Relaxed structures: Hf3SnO8

In Hf3SnO8, every Sn atom was replaced by V, Zr or Nb. Each began in the structure of Hf3SnO8, and the atoms and the lattice relaxed within its symmetry.

Hf3NbO8 (Amm2), relaxed in PBE (VASP):
{"group": "Amm2", "cell": {"a": 3.585, "b": 7.164, "c": 10.392}, "sites": [["Hf", "2a", 0, 0, 0.5001], ["Hf", "4e", 0.5, 0.247, 0.7507], ["Nb", "2a", 0, 0, 0.0022], ["O", "2b", 0.5, 0, 0.0926], ["O", "2b", 0.5, 0, 0.3465], ["O", "2b", 0.5, 0, 0.5983], ["O", "2b", 0.5, 0, 0.8495], ["O", "4d", 0, 0.2472, 0.9028], ["O", "4d", 0, 0.2484, 0.652]]}

Hf3VO8 (Amm2), held on the lattice of Hf3SnO8, spin-polarized, relaxed in PBE (VASP):
{"group": "Amm2", "cell": {"a": 3.572, "b": 7.235, "c": 10.623}, "sites": [["Hf", "2a", 0, 0, 0.5035], ["Hf", "4e", 0.5, 0.2459, 0.7506], ["O", "2b", 0.5, 0, 0.0787], ["O", "2b", 0.5, 0, 0.3432], ["O", "2b", 0.5, 0, 0.594], ["O", "2b", 0.5, 0, 0.842], ["O", "4d", 0, 0.238, 0.9136], ["O", "4d", 0, 0.2396, 0.66], ["V", "2a", 0, 0, 0.9903]]}
